Trigonal CdIn2HfO6 from first principles

CdIn2HfO6 was modelled from CdIn2GeO6 (R3) by replacing Ge by Hf.

How was it computed?
Our DFT code relaxed the cell in r2SCAN, with our DFT code's soft PAW datasets, plane waves to 500 eV, Gaussian smearing of 0.02 eV. That geometry also served for the hybrid HSE06 (our DFT code). A copy was also relaxed with PBEsol (our DFT code).

Computing times, on virtual CPUs of a shared AMD EPYC server
Method | k-points | One run
r2SCAN (our DFT code) | 6×6×6 | 72 s on 1 CPU
PBEsol (our DFT code) | 6×6×6 | 35 s on 1 CPU
r2SCAN (our DFT code, second run) | 6×6×6 | 92 s on 2 CPUs
rMS-RPBEl (VASP) | 6×6×6 | not given
DD-r2SCANH (our DFT code) | 3×3×3 | 60 s on 1 CPU
HSE06 (our DFT code) | 3×3×3 | 58 s on 1 CPU
RPA@r2SCAN (VASP) | n/a | not given
HSE06+BSE (VASP) | 6×6×6 | not given
One run is the wall time to compute the 10-atom cell from scratch, at fixed geometry with those k-points, plus any analysis of its bands, orbitals and charges, which differs between methods. One run of DD-r2SCANH (our DFT code) leaves out the run for its permittivity. Semilocal runs correct the energies, forces and stresses of HSE06 (our DFT code) for a coarse k-mesh, and a single run's time leaves them out. The time of a method with +BSE in its name includes its semilocal bands and screening, but not the run whose gap it borrows. The RPA's time for a cell covers about twenty starts of its program, on the primitive cell and several k-meshes, which count as one run.

The HSE06 k-mesh is coarse, which can put its gap about 0.05 eV off.

What does the calculation predict?
Property | r2SCAN | HSE06 | PBEsol
Band gap (eV) | 2.46 | 3.42 | 1.80
Formation energy (eV/atom) | −2.265 | n/a | −2.048
Volume per atom (Å³) | 12.94 | n/a | 12.88
Mean static permittivity | 14.2 | n/a | 15.4
Bulk modulus (GPa) | n/a | n/a | 161
Harmonic-mean electron mass (m_e) | 0.283 | 0.293 | 0.255

In r2SCAN the gap is indirect; the valence edge is mainly O p; the conduction edge is mainly In s and O s. The hybrid DD-r2SCANH in our DFT code disagrees on the band gap, giving 4.34 eV. Excitons were added by the Bethe-Salpeter equation (HSE06+BSE, in VASP), on r2SCAN bands moved rigidly to the gap of HSE06. The equation's k-mesh and limited bands can put its refractive index 5% off, or 10% near the absorption edge. HSE06's gap is often 1 to 3 eV too narrow in a wide-gap crystal, and about 1 eV in a thin film, which puts the excitons too low by as much, and an index up to 15% too high. In HSE06+BSE, the mean refractive index at 589 nm is 2.15.

What is known of its stability?
At 0 K, r2SCAN finds no imaginary vibration at the zone centre. The RPA's numerical error is about 5 meV per atom in a crystal with a clear gap and 15 in one without, or at times three times that, so it doesn't resolve smaller differences. In RPA@r2SCAN (VASP), at the r2SCAN geometry, this crystal's formation energy from the elements is −2.276 eV/atom.

Where are the atoms?
{"space_group": "R3 (No. 146, hexagonal axes)", "abc_angstrom": [5.526, 5.526, 14.676], "angles": [90, 90, 120], "sites": [["O", "9b", 0.0087, 0.3188, 0.1235], ["O", "9b", 0.3133, 0.3743, 0.2834], ["Hf", "3a", 0, 0, 0.5154], ["Cd", "3a", 0, 0, 0.0033], ["In", "3a", 0, 0, 0.2229], ["In", "3a", 0, 0, 0.7266]]}

Hf has 6 O at 2.05 to 2.16 Å; Cd has 6 O at 2.22 to 2.48 Å; In has 6 O at 2.12 to 2.27 Å.